Relaxed structures: TiC

Biaxial strain was applied to TiC in the (001) plane. Positive strain is tensile. The atoms and the rest of the lattice relaxed, so that the only stress is the imposed one.

TiC (Fm-3m), -0.75% biaxial strain in the (001) plane, relaxed in PBEsol (VASP):
{"group": "I4/mmm", "cell": {"a": 3.014, "c": 4.31}, "sites": [["C", "2a", 0, 0, 0], ["Ti", "2b", 0, 0, 0.5]]}

TiC (Fm-3m), +0.75% biaxial strain in the (001) plane, relaxed in PBEsol (VASP):
{"group": "I4/mmm", "cell": {"a": 3.06, "c": 4.28}, "sites": [["C", "2a", 0, 0, 0], ["Ti", "2b", 0, 0, 0.5]]}

TiC (Fm-3m), +1.5% biaxial strain in the (001) plane, relaxed in PBEsol (VASP):
{"group": "I4/mmm", "cell": {"a": 3.082, "c": 4.266}, "sites": [["C", "2a", 0, 0, 0], ["Ti", "2b", 0, 0, 0.5]]}

TiC (Fm-3m), +1.5% biaxial strain in the (001) plane, other dimensions held, relaxed in PBEsol (VASP):
{"group": "I4/mmm", "cell": {"a": 3.082, "c": 4.295}, "sites": [["C", "2a", 0, 0, 0], ["Ti", "2b", 0, 0, 0.5]]}
